Relaxed structures: WSSe

One point defect at a time was put into a sheet of WSSe: W vacancy; S-on-Se antisite. The perfect cell has 36 atoms. Its lattice was held, and the atoms relaxed.

A neutral S-on-Se antisite in a sheet of WSSe, 36-atom cell, relaxed in PBE (GPAW):
36
Lattice="5.63 -9.7515 0 5.63 9.7515 0 0 0 16.2649" pbc="T T F"
S 3.753 -6.497 6.517
S 6.57 -4.876 6.521
S 3.758 -3.25 6.51
S 0.94 -1.625 6.462
S 6.575 -1.625 6.517
S 3.758 0 6.51
S 9.384 0.003 6.51
S 0.939 1.628 6.51
S 6.57 1.625 6.521
S 3.753 3.246 6.517
S 6.569 4.873 6.51
S 3.754 6.498 6.51
W 4.694 -8.126 8.049
W 1.868 -3.232 8.034
W 4.694 -1.625 8.049
W 1.868 -0.019 8.034
W 4.694 4.876 8.049
W 4.715 8.126 8.034
W 4.691 -4.873 8.057
W 7.513 -3.25 8.057
W 7.513 -0.001 8.057
W 4.691 1.622 8.057
W 1.878 3.247 8.057
W 7.508 3.254 8.057
S 0.94 -1.625 9.579
Se 3.756 -6.502 9.769
Se 6.57 -4.876 9.771
Se 3.737 -3.241 9.761
Se 6.569 -1.625 9.769
Se 3.737 -0.009 9.761
Se 9.403 -0.011 9.761
Se 0.941 1.605 9.761
Se 6.57 1.625 9.771
Se 3.756 3.251 9.769
Se 6.571 4.896 9.761
Se 3.773 6.512 9.761
